Relaxed structures: Cd7S4TeSe2

In Cd7S4TeSe2, every Cd atom was replaced by Zn or Pb. Each began in the structure of Cd7S4TeSe2, and the atoms and the lattice relaxed within its symmetry.

Zn7S4TeSe2 (Cm), relaxed in PBEsol:
{"group": "Cm", "cell": {"a": 27.971, "b": 3.917, "c": 5.525, "beta": 101.38}, "sites": [["S", "2a", 0.0717, 0, 0.8217], ["S", "2a", 0.2117, 0, 0.9626], ["S", "2a", 0.2823, 0.5, 0.5321], ["S", "2a", 0.4316, 0.5, 0.6791], ["Se", "2a", 0.0029, 0.5, 0.2528], ["Se", "2a", 0.1446, 0.5, 0.397], ["Te", "2a", 0.3553, 0, 0.1063], ["Zn", "2a", 0.0013, 0, 0.9919], ["Zn", "2a", 0.0736, 0.5, 0.5892], ["Zn", "2a", 0.1414, 0, 0.132], ["Zn", "2a", 0.2165, 0.5, 0.7331], ["Zn", "2a", 0.2771, 0, 0.294], ["Zn", "2a", 0.3573, 0.5, 0.8097], ["Zn", "2a", 0.4328, 0, 0.4486]]}

Zn7S4TeSe2 (Cm), relaxed in r2SCAN:
{"group": "Cm", "cell": {"a": 28.152, "b": 3.944, "c": 5.558, "beta": 101.37}, "sites": [["S", "2a", 0.0717, 0, 0.8219], ["S", "2a", 0.2117, 0, 0.9627], ["S", "2a", 0.2822, 0.5, 0.532], ["S", "2a", 0.4317, 0.5, 0.6793], ["Se", "2a", 0.0029, 0.5, 0.2527], ["Se", "2a", 0.1444, 0.5, 0.3966], ["Te", "2a", 0.3554, 0, 0.1062], ["Zn", "2a", 0.0014, 0, 0.9924], ["Zn", "2a", 0.0735, 0.5, 0.5889], ["Zn", "2a", 0.1415, 0, 0.1324], ["Zn", "2a", 0.2163, 0.5, 0.7324], ["Zn", "2a", 0.2772, 0, 0.2937], ["Zn", "2a", 0.3572, 0.5, 0.8102], ["Zn", "2a", 0.4329, 0, 0.4486]]}
